Relaxed structures: InWO3

A uniaxial stress strained InWO3 along [001]. Positive strain is tensile. Indices refer to the conventional cell of the ordered crystal (Pm-3m). The atoms and the rest of the lattice relaxed, so that the only stress is the imposed one.

InWO3 (Pm-3m), -1.5% uniaxial strain along [001], relaxed in PBEsol:
{"group": "P4/mmm", "cell": {"a": 3.976, "c": 3.901}, "sites": [["In", "1d", 0.5, 0.5, 0.5], ["O", "1b", 0, 0, 0.5], ["O", "2f", 0, 0.5, 0], ["W", "1a", 0, 0, 0]]}

InWO3 (Pm-3m), -0.75% uniaxial strain along [001], relaxed in PBEsol:
{"group": "P4/mmm", "cell": {"a": 3.969, "c": 3.931}, "sites": [["In", "1d", 0.5, 0.5, 0.5], ["O", "1b", 0, 0, 0.5], ["O", "2f", 0, 0.5, 0], ["W", "1a", 0, 0, 0]]}

InWO3 (Pm-3m), +0.75% uniaxial strain along [001], relaxed in PBEsol:
{"group": "P4/mmm", "cell": {"a": 3.954, "c": 3.991}, "sites": [["In", "1d", 0.5, 0.5, 0.5], ["O", "1b", 0, 0, 0.5], ["O", "2f", 0, 0.5, 0], ["W", "1a", 0, 0, 0]]}

InWO3 (Pm-3m), +1.5% uniaxial strain along [001], relaxed in PBEsol:
{"group": "P4/mmm", "cell": {"a": 3.948, "c": 4.02}, "sites": [["In", "1d", 0.5, 0.5, 0.5], ["O", "1b", 0, 0, 0.5], ["O", "2f", 0, 0.5, 0], ["W", "1a", 0, 0, 0]]}

InWO3 (Pm-3m), +1.5% uniaxial strain along [001], other dimensions held, relaxed in PBEsol:
{"group": "P4/mmm", "cell": {"a": 3.961, "c": 4.02}, "sites": [["In", "1d", 0.5, 0.5, 0.5], ["O", "1b", 0, 0, 0.5], ["O", "2f", 0, 0.5, 0], ["W", "1a", 0, 0, 0]]}
